VW3N4 (Amm2)

VW3N4 was modelled from TaW3N4 (Amm2; itself made from WN by substitution) by replacing Ta by V.

How was it computed?
Structure relaxed by PBEsol in our DFT code.

Computing times, on virtual CPUs of a shared AMD EPYC server
Method | k-points | One run
PBEsol (our DFT code) | 14×8×8 | 78 s on 1 CPU
r2SCAN (our DFT code) | 14×8×8 | 2 min on 1 CPU
mBEEF (VASP) | 14×8×8 | not given
HSE06 (our DFT code) | 11×7×7 | 1.7 min on 6 CPUs
HSE03+SOC (our DFT code) | 11×7×7 | 8.6 min on 16 CPUs
PBEsol+DMFT (w2dynamics) | 14×8×8 | not given
One run is the wall time to compute the 8-atom cell from scratch, at fixed geometry with those k-points, plus any analysis of its bands, orbitals and charges, which differs between methods. DMFT's k-points and times are for primitive cells, which can have fewer atoms, and one run covers its bands and all the iterations of its loop.

The resistivity is only the part that phonons cause in a perfect, ordered crystal, by the Boltzmann equation with harmonic phonons and no thermal expansion. In tests, half of 74 compounds measured 1.1 to 2 times r2SCAN's value, or 1.2 to 2.1 times PBEsol's, in part from their defects. A quarter measured more, carbides often several times as much, and a few about a third less than was computed. Spin-orbit coupling is left out, and can matter with W: in tests with Ta, W, Re, Ir and Pt, leaving it out put the resistivity 4 to 36% low. The mean over directions is the inverse of the mean conductivity, and is near a polycrystal's value.

What does the calculation predict?
Property | PBEsol
Formation energy (eV/atom) | −0.606
Volume per atom (Å³) | 9.66
Resistivity from phonons at 300 K (mean over directions), in μΩ cm | 17.5
Bulk modulus (GPa) | 393

It has no band gap in PBEsol, and the states at the Fermi level are mainly W d and V d. It has none in HSE06 or HSE03+SOC either. Dynamical mean-field theory (PBEsol+DMFT in w2dynamics; U = 5.8 eV and J = 0.64 eV on V d; a static U of 6 eV on N p) describes the paramagnet at 600 K. Such results depend on U and J, and some true Mott insulators stay metals. The paramagnet is a Fermi liquid. It has a mass enhancement of 1.1 and no large unscreened d moment.

What is known of its stability?
At 0 K, PBEsol finds no imaginary vibration in a supercell of 160 atoms.

Where are the atoms?
data_VW3N4
_symmetry_space_group_name_H-M 'Amm2'
_symmetry_Int_Tables_number 38
_cell_length_a 2.825
_cell_length_b 5.604
_cell_length_c 9.765
_cell_angle_alpha 90
_cell_angle_beta 90
_cell_angle_gamma 90
loop_
_atom_site_label
_atom_site_fract_x
_atom_site_fract_y
_atom_site_fract_z
N1 0.5 0.2532 0.3317
N2 0 0.2525 0.0849
V1 0 0 0.7514
W1 0.5 0 0.9964
W2 0 0 0.2514
W3 0.5 0 0.5009